InSnS3 (C2/m)

InSnS3 was modelled from InGeS3 (C2/m) by replacing Ge by Sn.

Method
We optimised the atoms and lattice with plane-wave r2SCAN+D3(BJ) in VASP, keeping the symmetry. We then ran the hybrid HSE06+D3(BJ) (VASP) and TASK (GPAW) on the result. For comparison we relaxed it with rev-vdW-DF2 (VASP).

Computing times, on virtual CPUs of a shared Intel Xeon server
Method | k-points | One run
r2SCAN+D3(BJ) (VASP) | 9×9×3 | not given
r2SCAN+D3(BJ) (GPAW) | 9×9×3 | 18 min on 8 CPUs
rev-vdW-DF2 (VASP) | 9×9×3 | not given
r2SCAN+rVV10 (VASP) | 9×9×3 | not given
TASK (GPAW) | 9×9×3 | 3.2 min on 8 CPUs
HSE06+D3(BJ) (VASP) | 5×5×2 | not given
One run is the wall time to compute the 10-atom cell from scratch, at fixed geometry with those k-points, plus any analysis of its bands, orbitals and charges, which differs between methods.

The formation energy's elemental references include the S8 molecule. TASK is a meta-GGA for band gaps, whose exchange depends strongly on the kinetic energy density, with LDA correlation.

Structure
Monoclinic, C2/m (No. 12), with a = 12.643 Å, b = 3.820 Å, c = 10.204 Å, β = 91.8°
S 4i (0.8556, 0, 0.0589), 4i (0.3095, 0, 0.3958), 4i (0.5881, 0, 0.2551)
Sn 4i (0.4030, 0, 0.1935)
In 4i (0.0976, 0, 0.4369)

Sn has 4 S at 2.40 to 2.42 Å.

Properties
Property | Method and value
Band gap (eV) | r2SCAN+D3(BJ) gives 0.96, HSE06+D3(BJ) gives 1.40, rev-vdW-DF2 gives 0.52, TASK gives 1.42
Formation energy (eV/atom) | r2SCAN+D3(BJ) gives −0.584, rev-vdW-DF2 gives −0.488
Volume per atom (Å³) | r2SCAN+D3(BJ) gives 24.63, rev-vdW-DF2 gives 24.82
Harmonic-mean electron mass (m_e) | r2SCAN+D3(BJ) gives 0.296, rev-vdW-DF2 gives 0.260
Harmonic-mean hole mass (m_e) | r2SCAN+D3(BJ) gives 0.75, rev-vdW-DF2 gives 0.66

In r2SCAN+D3(BJ) the gap is indirect; the valence edge is mainly S p; the conduction edge is mainly Sn s and S p.